Relaxed structures: CdHgSSe

In CdHgSSe, every Cd atom was replaced by Mn, Zn or Pb. Each began in the structure of CdHgSSe, and the atoms and the lattice relaxed within its symmetry.

ZnHgSSe (R3m), relaxed in LDA (VASP):
{"group": "R3m", "cell": {"a": 4.031, "c": 19.771}, "sites": [["Hg", "3a", 0, 0, 0.501], ["S", "3a", 0, 0, 0.8822], ["Se", "3a", 0, 0, 0.3691], ["Zn", "3a", 0, 0, 0.9977]]}

PbHgSSe (R3m), held on the lattice of CdHgSSe, relaxed in LDA (VASP) (doubtful: a control may not isolate what it is meant to, or may not be quite as described):
{"group": "R3m", "cell": {"a": 4.196, "c": 20.513}, "sites": [["Hg", "3a", 0, 0, 0.4716], ["Pb", "3a", 0, 0, 0.0095], ["S", "3a", 0, 0, 0.1597], ["Se", "3a", 0, 0, 0.6092]]}
